Relaxed structures: InAlPSb

In InAlPSb, one Sb atom in 8 was replaced by Si, Ge or Sn. All runs used one cell of 32 atoms, in which the atoms and the lattice relaxed.

InAlPSb (Pmc21), relaxed in r2SCAN+SOC:
{"group": "Pmc2_1", "cell": {"a": 4.193, "b": 7.365, "c": 7.024}, "sites": [["Al", "2b", 0.5, 0.1865, 0.4819], ["In", "2a", 0, 0.347, 0.0214], ["P", "2a", 0, 0.3282, 0.3877], ["Sb", "2b", 0.5, 0.155, 0.859]]}

InAlPSb (Pmc21), relaxed in HSE06:
{"group": "Pmc2_1", "cell": {"a": 4.191, "b": 7.365, "c": 7.013}, "sites": [["Al", "2b", 0.5, 0.1863, 0.4818], ["In", "2a", 0, 0.347, 0.0212], ["P", "2a", 0, 0.3285, 0.3875], ["Sb", "2b", 0.5, 0.1551, 0.8595]]}

Si substituting for Sb in InAlPSb (Pmc21), 1 in 8, relaxed in r2SCAN:
32
Lattice="0 7.39 7.0191 0 -7.4022 7.0319 8.2111 -0.0061 7.0255" pbc="T T T"
In 0.012 -2.593 3.358
Al 2.053 1.383 3.462
P 0.01 2.441 4.271
Sb 2.053 -1.088 4.498
In 4.111 2.601 6.829
In 0.182 -4.924 6.938
Al 2.053 -1.395 7.14
Al 6.145 -1.405 7.165
P 0.015 -2.491 7.81
P 4.09 -2.491 7.81
P 0.013 4.964 7.814
Sb 2.053 1.121 8.011
Sb 6.166 1.12 8.019
Si 2.053 -6.314 8.054
In 0.008 -2.577 10.372
In 4.097 -2.577 10.372
In 4.094 4.797 10.377
Al 2.053 1.374 10.657
Al 6.145 1.382 10.668
P 4.095 -4.961 11.303
P 0.012 2.437 11.364
P 4.094 2.437 11.364
Sb 6.164 -1.129 11.548
Sb 6.152 6.267 11.541
Sb 2.053 -1.119 11.572
In 8.206 2.595 13.854
In 3.924 2.466 13.957
Al 6.172 -1.411 14.191
Al 2.053 -1.236 14.244
P 4.093 -2.438 14.846
Sb 6.151 1.114 15.045
Al 6.171 1.376 17.694

Si substituting for Sb in InAlPSb (Pmc21), 1 in 8, relaxed in PBEsol:
32
Lattice="0 7.3605 6.9846 0 -7.3723 6.997 8.1739 -0.0059 6.9908" pbc="T T T"
In 0.012 -2.576 3.339
Al 2.043 1.39 3.445
P 0.012 2.44 4.251
Sb 2.043 -1.073 4.475
In 4.091 2.586 6.793
In 0.183 -4.909 6.899
Al 2.043 -1.398 7.106
Al 6.118 -1.408 7.134
P 0.015 -2.495 7.769
P 4.072 -2.495 7.769
P 0.015 4.934 7.776
Si 2.043 -6.293 8.013
Sb 2.043 1.109 7.972
Sb 6.138 1.111 7.977
In 0.01 -2.562 10.317
In 4.077 -2.562 10.317
In 4.075 4.784 10.324
Al 2.043 1.376 10.608
Al 6.117 1.386 10.618
P 4.075 -4.932 11.248
P 0.012 2.439 11.311
P 4.075 2.439 11.311
Sb 2.043 -1.11 11.518
Sb 6.134 -1.119 11.49
Sb 6.127 6.247 11.484
In 8.169 2.58 13.783
In 3.904 2.451 13.884
Al 6.143 -1.414 14.125
Al 2.043 -1.239 14.181
P 4.072 -2.439 14.773
Sb 6.123 1.106 14.968
Al 6.144 1.38 17.609

Si substituting for Sb in InAlPSb (Pmc21), 1 in 8, relaxed in HSE06:
32
Lattice="0 7.3886 7.0067 0 -7.3994 7.018 8.2112 -0.0054 7.0124" pbc="T T T"
In 0.011 -2.59 3.354
Al 2.053 1.38 3.457
P 0.01 2.442 4.267
Sb 2.053 -1.09 4.486
In 4.111 2.601 6.819
In 0.177 -4.917 6.922
Al 2.053 -1.392 7.127
Al 6.146 -1.403 7.152
P 0.015 -2.49 7.796
P 4.091 -2.49 7.796
P 0.013 4.961 7.801
Si 2.053 -6.308 8.035
Sb 2.053 1.122 7.994
Sb 6.167 1.122 8.002
In 0.009 -2.576 10.355
In 4.096 -2.576 10.355
In 4.095 4.799 10.361
Al 2.053 1.371 10.637
Al 6.146 1.381 10.649
P 4.095 -4.957 11.285
P 0.011 2.44 11.342
P 4.094 2.44 11.342
Sb 2.053 -1.12 11.546
Sb 6.162 -1.13 11.522
Sb 6.154 6.264 11.516
In 8.206 2.595 13.831
In 3.929 2.471 13.929
Al 6.171 -1.408 14.164
Al 2.053 -1.235 14.218
P 4.092 -2.439 14.819
Sb 6.149 1.117 15.015
Al 6.17 1.375 17.662

Ge substituting for Sb in InAlPSb (Pmc21), 1 in 8, relaxed in r2SCAN:
32
Lattice="0 7.3967 7.0257 0 -7.4068 7.0362 8.2155 -0.005 7.031" pbc="T T T"
In 0.01 -2.589 3.358
Al 2.054 1.386 3.494
P 0.008 2.445 4.283
Sb 2.054 -1.093 4.506
In 4.12 2.598 6.842
In 0.176 -4.912 6.93
Al 2.054 -1.393 7.148
Al 6.151 -1.402 7.168
P 0.013 -2.485 7.816
P 4.095 -2.485 7.816
P 0.011 4.964 7.819
Sb 2.054 1.124 8.017
Sb 6.181 1.122 8.026
Ge 2.054 -6.335 8.075
In 0.008 -2.578 10.38
In 4.1 -2.578 10.38
In 4.098 4.808 10.384
Al 2.054 1.378 10.663
Al 6.151 1.385 10.675
P 4.1 -4.962 11.319
P 0.01 2.443 11.364
P 4.098 2.443 11.364
Sb 6.158 6.274 11.549
Sb 2.054 -1.119 11.573
Sb 6.165 -1.128 11.555
In 8.203 2.593 13.873
In 3.932 2.485 13.956
Al 6.172 -1.407 14.199
Al 2.054 -1.259 14.242
P 4.097 -2.443 14.855
Sb 6.142 1.117 15.057
Al 6.172 1.379 17.706

Ge substituting for Sb in InAlPSb (Pmc21), 1 in 8, relaxed in PBEsol:
32
Lattice="0 7.3684 6.9921 0 -7.3773 7.0014 8.179 -0.0044 6.9968" pbc="T T T"
In 0.011 -2.573 3.338
Al 2.045 1.394 3.482
P 0.008 2.446 4.264
Sb 2.045 -1.079 4.484
In 4.103 2.582 6.808
In 0.178 -4.896 6.891
Al 2.045 -1.396 7.117
Al 6.124 -1.404 7.137
P 0.012 -2.488 7.778
P 4.078 -2.488 7.778
P 0.012 4.934 7.781
Ge 2.045 -6.317 8.037
Sb 2.045 1.113 7.977
Sb 6.157 1.114 7.985
In 0.007 -2.563 10.326
In 4.082 -2.563 10.326
In 4.078 4.796 10.33
Al 2.045 1.381 10.614
Al 6.123 1.389 10.626
P 4.081 -4.931 11.266
P 0.01 2.446 11.311
P 4.079 2.446 11.311
Sb 2.045 -1.109 11.518
Sb 6.138 -1.117 11.498
Sb 6.13 6.256 11.493
In 8.166 2.577 13.805
In 3.911 2.473 13.883
Al 6.145 -1.409 14.134
Al 2.045 -1.264 14.176
P 4.077 -2.444 14.782
Sb 6.111 1.109 14.981
Al 6.145 1.385 17.622

Ge substituting for Sb in InAlPSb (Pmc21), 1 in 8, relaxed in HSE06:
32
Lattice="0 7.3963 7.0139 0 -7.4065 7.0247 8.216 -0.0051 7.0193" pbc="T T T"
In 0.01 -2.584 3.356
Al 2.054 1.382 3.499
P 0.007 2.449 4.28
Sb 2.054 -1.098 4.495
In 4.122 2.596 6.834
In 0.172 -4.9 6.911
Al 2.054 -1.392 7.136
Al 6.154 -1.403 7.153
P 0.012 -2.483 7.807
P 4.096 -2.483 7.807
P 0.01 4.959 7.808
Sb 2.054 1.123 8.002
Sb 6.188 1.121 8.011
Ge 2.054 -6.335 8.061
In 0.007 -2.576 10.368
In 4.101 -2.576 10.368
In 4.098 4.812 10.37
Al 2.054 1.373 10.647
Al 6.154 1.38 10.661
P 4.101 -4.958 11.304
P 0.01 2.446 11.341
P 4.098 2.446 11.341
Sb 2.054 -1.122 11.548
Sb 6.165 -1.131 11.53
Sb 6.159 6.271 11.525
In 3.936 2.496 13.925
In 8.202 2.591 13.853
Al 6.17 -1.408 14.173
Al 2.054 -1.268 14.213
P 4.098 -2.447 14.832
Sb 6.136 1.116 15.031
Al 6.17 1.375 17.68

Sn substituting for Sb in InAlPSb (Pmc21), 1 in 8, relaxed in r2SCAN (doubtful: the k-mesh, or the interpolation on it, may be too coarse):
32
Lattice="0 7.4395 7.0684 0 -7.4394 7.0682 8.2418 0.0001 7.0683" pbc="T T T"
In 0.006 -2.576 3.361
Al 2.06 1.408 3.668
Sb 2.06 -1.12 4.559
In 0.12 -4.834 6.882
In 4.168 2.576 6.926
Al 2.06 -1.391 7.206
Al 6.192 -1.39 7.194
P 4.131 -2.453 7.864
Sn 2.06 -6.373 8.126
Sb 2.06 1.133 8.064
Sb 6.26 1.127 8.074
In 4.122 -2.599 10.435
In 4.115 4.863 10.43
Al 2.06 1.39 10.718
Al 6.187 1.395 10.727
P 4.131 -4.97 11.429
P 4.124 2.476 11.375
P 8.232 2.469 11.429
Sb 2.06 -1.136 11.599
Sb 6.178 -1.123 11.609
Sb 6.184 6.316 11.609
In 4.001 2.606 13.951
In 8.194 2.576 13.994
Al 2.06 -1.396 14.256
Al 6.171 -1.39 14.262
P 4.126 -2.483 14.927
P 8.231 -2.453 14.932
P 8.237 4.956 14.927
Sb 6.103 1.127 15.143
In 8.24 -2.599 17.503
Al 6.176 1.395 17.796
P 8.238 2.476 18.443

Sn substituting for Sb in InAlPSb (Pmc21), 1 in 8, relaxed in PBEsol (doubtful: the k-mesh, or the interpolation on it, may be too coarse):
32
Lattice="0 7.4101 7.0337 0 -7.4081 7.0315 8.2036 0.001 7.0326" pbc="T T T"
In 0.007 -2.558 3.339
Al 2.051 1.415 3.659
Sb 2.051 -1.107 4.537
In 0.131 -4.814 6.838
In 4.156 2.556 6.894
Al 2.051 -1.393 7.176
Al 6.164 -1.391 7.161
P 4.113 -2.453 7.824
Sb 2.051 1.125 8.021
Sb 6.247 1.119 8.032
Sn 2.051 -6.358 8.09
In 4.103 -2.585 10.379
In 4.095 4.852 10.372
Al 2.051 1.395 10.665
Al 6.159 1.399 10.675
P 4.105 2.48 11.315
P 4.112 -4.938 11.376
P 8.194 2.471 11.377
Sb 2.051 -1.123 11.539
Sb 6.149 -1.112 11.549
Sb 6.156 6.297 11.55
In 3.97 2.596 13.872
In 8.149 2.557 13.927
Al 2.051 -1.4 14.184
Al 6.141 -1.39 14.193
P 4.106 -2.483 14.85
P 8.193 -2.452 14.857
P 8.2 4.926 14.851
Sb 6.059 1.12 15.065
In 8.202 -2.584 17.411
Al 6.146 1.4 17.707
P 8.2 2.481 18.347

Sn substituting for Sb in InAlPSb (Pmc21), 1 in 8, relaxed in r2SCAN+SOC (doubtful: the k-mesh, or the interpolation on it, may be too coarse):
32
Lattice="0 7.4352 7.066 0 -7.4349 7.0658 8.2436 0.0001 7.0659" pbc="T T T"
In 0.006 -2.575 3.361
Al 2.061 1.407 3.664
Sb 2.061 -1.12 4.556
In 0.118 -4.833 6.882
In 4.167 2.575 6.923
Al 2.061 -1.391 7.204
Al 6.193 -1.389 7.192
P 4.132 -2.451 7.861
Sn 2.061 -6.366 8.121
Sb 2.061 1.134 8.061
Sb 6.258 1.128 8.071
In 4.123 -2.598 10.431
In 4.116 4.86 10.427
Al 2.061 1.389 10.715
Al 6.188 1.394 10.723
P 4.131 -4.968 11.425
P 4.125 2.474 11.372
P 8.234 2.467 11.425
Sb 2.061 -1.136 11.595
Sb 6.18 -1.124 11.604
Sb 6.186 6.311 11.604
In 4.004 2.603 13.948
In 8.198 2.575 13.989
Al 2.061 -1.393 14.252
Al 6.173 -1.389 14.258
P 4.126 -2.48 14.922
P 8.233 -2.451 14.927
P 8.239 4.955 14.922
Sb 6.107 1.128 15.137
In 8.242 -2.597 17.497
Al 6.177 1.395 17.789
P 8.24 2.474 18.438

Sn substituting for Sb in InAlPSb (Pmc21), 1 in 8, relaxed in HSE06:
32
Lattice="0 7.4371 7.0549 0 -7.4416 7.0596 8.2371 -0.0022 7.0572" pbc="T T T"
In 0.006 -2.563 3.365
Al 2.059 1.399 3.688
Sb 2.059 -1.13 4.546
In 0.13 -4.806 6.851
In 4.178 2.57 6.919
Al 2.059 -1.392 7.188
Al 6.194 -1.399 7.171
P 4.128 -2.448 7.861
Sb 2.059 1.129 8.048
Sn 2.059 -6.394 8.129
Sb 6.292 1.121 8.061
In 4.12 -2.592 10.434
In 4.112 4.874 10.419
Al 2.059 1.375 10.703
Al 6.191 1.383 10.721
P 4.121 2.476 11.344
P 4.128 -4.968 11.418
P 8.227 2.471 11.416
Sb 2.059 -1.145 11.571
Sb 6.175 -1.134 11.581
Sb 6.18 6.306 11.579
In 3.988 2.631 13.906
In 8.177 2.568 13.976
Al 2.059 -1.42 14.219
Al 6.161 -1.401 14.228
P 4.123 -2.495 14.908
P 8.227 -2.45 14.918
P 8.232 4.944 14.905
Sb 6.063 1.119 15.119
In 8.236 -2.594 17.491
Al 6.164 1.38 17.778
P 8.234 2.474 18.401
